Relaxed structures: Li3CrH6

In Li3CrH6, every Li atom was replaced by Na or Ag. Each began in the structure of Li3CrH6, and the atoms and the lattice relaxed within its symmetry.

Li3CrH6 (C2/m), spin-polarized, relaxed in PBEsol (VASP):
{"group": "C2/m", "cell": {"a": 8.423, "b": 4.847, "c": 4.762, "beta": 124.16}, "sites": [["Cr", "2d", 0, 0.5, 0.5], ["H", "4i", 0.2292, 0.5, 0.8524], ["H", "8j", 0.0711, 0.2586, 0.3368], ["Li", "2a", 0, 0, 0], ["Li", "4i", 0.2478, 0, 0.7226]]}

Li3CrH6 (C2/m), spin-polarized, relaxed in GAM (VASP):
{"group": "C2/m", "cell": {"a": 8.809, "b": 5.036, "c": 4.82, "beta": 123.0}, "sites": [["Cr", "2d", 0, 0.5, 0.5], ["H", "4i", 0.2186, 0.5, 0.8571], ["H", "8j", 0.0747, 0.2604, 0.3427], ["Li", "2a", 0, 0, 0], ["Li", "4i", 0.2494, 0, 0.712]]}

Li3CrH6 (C2/m), spin-polarized, relaxed in r2SCAN (GPAW):
{"group": "C2/m", "cell": {"a": 8.54, "b": 4.926, "c": 4.794, "beta": 123.93}, "sites": [["Cr", "2d", 0, 0.5, 0.5], ["H", "4i", 0.2264, 0.5, 0.8522], ["H", "8j", 0.0696, 0.2598, 0.3363], ["Li", "2a", 0, 0, 0], ["Li", "4i", 0.2478, 0, 0.7194]]}

Li3CrH6 (C2/m), spin-polarized, relaxed in HSEsol (VASP):
{"group": "C2/m", "cell": {"a": 8.442, "b": 4.865, "c": 4.739, "beta": 123.93}, "sites": [["Cr", "2d", 0, 0.5, 0.5], ["H", "4i", 0.2277, 0.5, 0.8551], ["H", "8j", 0.0716, 0.2584, 0.3373], ["Li", "2a", 0, 0, 0], ["Li", "4i", 0.2477, 0, 0.7188]]}

Li3CrH6 (C2/m), spin-polarized, relaxed in HSE06 (VASP):
{"group": "C2/m", "cell": {"a": 8.523, "b": 4.904, "c": 4.749, "beta": 123.71}, "sites": [["Cr", "2d", 0, 0.5, 0.5], ["H", "4i", 0.2257, 0.5, 0.8573], ["H", "8j", 0.0729, 0.2586, 0.3389], ["Li", "2a", 0, 0, 0], ["Li", "4i", 0.248, 0, 0.716]]}

Na3CrH6 (C2/m), spin-polarized, relaxed in GAM (VASP):
{"group": "C2/m", "cell": {"a": 9.554, "b": 5.535, "c": 5.505, "beta": 124.08}, "sites": [["Cr", "2d", 0, 0.5, 0.5], ["H", "4i", 0.2108, 0.5, 0.8088], ["H", "8j", 0.054, 0.2775, 0.3398], ["Na", "2a", 0, 0, 0], ["Na", "4i", 0.2469, 0, 0.7319]]}

Na3CrH6 (C2/m), spin-polarized, relaxed in r2SCAN (GPAW):
{"group": "C2/m", "cell": {"a": 9.309, "b": 5.386, "c": 5.42, "beta": 124.75}, "sites": [["Cr", "2d", 0, 0.5, 0.5], ["H", "4i", 0.2163, 0.5, 0.8007], ["H", "8j", 0.0467, 0.2761, 0.3303], ["Na", "2a", 0, 0, 0], ["Na", "4i", 0.2466, 0, 0.7376]]}

Na3CrH6 (C2/m), spin-polarized, relaxed in HSEsol (VASP):
{"group": "C2/m", "cell": {"a": 9.269, "b": 5.366, "c": 5.396, "beta": 124.62}, "sites": [["Cr", "2d", 0, 0.5, 0.5], ["H", "4i", 0.2148, 0.5, 0.8043], ["H", "8j", 0.0498, 0.276, 0.3344], ["Na", "2a", 0, 0, 0], ["Na", "4i", 0.2464, 0, 0.7363]]}

Ag3CrH6 (C2/m), spin-polarized, unstable to distortion according to a learned potential, relaxed in GAM (VASP):
{"group": "C2/m", "cell": {"a": 9.65, "b": 5.333, "c": 4.974, "beta": 117.56}, "sites": [["Ag", "2a", 0, 0, 0], ["Ag", "4i", 0.2435, 0, 0.7968], ["Cr", "2d", 0, 0.5, 0.5], ["H", "4i", 0.1776, 0.5, 0.4787], ["H", "8j", 0.0825, 0.266, 0.7953]]}

Ag3CrH6 (C2/m), spin-polarized, unstable to distortion according to a learned potential, relaxed in HSEsol (VASP):
{"group": "C2/m", "cell": {"a": 8.868, "b": 5.107, "c": 4.829, "beta": 119.42}, "sites": [["Ag", "2a", 0, 0, 0], ["Ag", "4i", 0.2437, 0.5, 0.2007], ["Cr", "2d", 0, 0.5, 0.5], ["H", "4i", 0.2031, 0.5, 0.5288], ["H", "8j", 0.0843, 0.2642, 0.8008]]}

Ag3CrH6 (C2/m), spin-polarized, unstable to distortion according to a learned potential, relaxed in HSE06 (VASP):
{"group": "C2/m", "cell": {"a": 9.119, "b": 5.149, "c": 4.875, "beta": 118.65}, "sites": [["Ag", "2a", 0, 0, 0], ["Ag", "4i", 0.2437, 0.5, 0.1959], ["Cr", "2d", 0, 0.5, 0.5], ["H", "4i", 0.194, 0.5, 0.5123], ["H", "8j", 0.0845, 0.2643, 0.7986]]}
